Relaxed structures: Cu2ScAlO4

In Cu2ScAlO4, one O atom in 16 (next to 1 Cu) was replaced by N or F. All runs used one cell of 32 atoms, in which the atoms and the lattice relaxed.

Cu2ScAlO4 (P-3m1), relaxed in PBEsol (GPAW):
{"group": "P-3m1", "cell": {"a": 3.028, "c": 11.409}, "sites": [["Al", "1a", 0, 0, 0], ["Cu", "2d", "1/3", "2/3", 0.7564], ["O", "2d", "1/3", "2/3", 0.5955], ["O", "2d", "1/3", "2/3", 0.9194], ["Sc", "1b", 0, 0, 0.5]]}

N substituting for O (next to 1 Cu) in Cu2ScAlO4 (P-3m1), 1 in 16, spin-polarized, relaxed in PBEsol (GPAW):
{"group": "P3m1", "cell": {"a": 6.063, "c": 11.409}, "sites": [["Al", "1b", "1/3", "2/3", 0.0005], ["Al", "3d", 0.3331, 0.1666, 0], ["Cu", "1a", 0, 0, 0.244], ["Cu", "1c", "2/3", "1/3", 0.7563], ["Cu", "3d", 0.0018, 0.5009, 0.2442], ["Cu", "3d", 0.1698, 0.3396, 0.7566], ["N", "1a", 0, 0, 0.3994], ["O", "1a", 0, 0, 0.0797], ["O", "1c", "2/3", "1/3", 0.5969], ["O", "1c", "2/3", "1/3", 0.9195], ["O", "3d", 0.0009, 0.5005, 0.4043], ["O", "3d", 0.1671, 0.3342, 0.9195], ["O", "3d", 0.1675, 0.3349, 0.5968], ["O", "3d", 0.5001, 0.0001, 0.0811], ["Sc", "1b", "1/3", "2/3", 0.4994], ["Sc", "3d", 0.3308, 0.1654, 0.4988]]}

F substituting for O (next to 1 Cu) in Cu2ScAlO4 (P-3m1), 1 in 16, relaxed in PBEsol (GPAW):
{"group": "P3m1", "cell": {"a": 6.034, "c": 11.539}, "sites": [["Al", "1b", "1/3", "2/3", 0.0001], ["Al", "3d", 0.3339, 0.167, 0.9985], ["Cu", "1a", 0, 0, 0.2347], ["Cu", "1c", "2/3", "1/3", 0.7608], ["Cu", "3d", 0.1713, 0.3427, 0.7558], ["Cu", "3d", 0.5062, 0.0125, 0.2434], ["F", "1a", 0, 0, 0.4031], ["O", "1a", 0, 0, 0.0752], ["O", "1c", "2/3", "1/3", 0.6019], ["O", "1c", "2/3", "1/3", 0.921], ["O", "3d", 0.0002, 0.5001, 0.0806], ["O", "3d", 0.1676, 0.3352, 0.9181], ["O", "3d", 0.1693, 0.3386, 0.5947], ["O", "3d", 0.505, 0.0099, 0.4046], ["Sc", "1b", "1/3", "2/3", 0.4896], ["Sc", "3d", 0.3416, 0.1708, 0.5088]]}
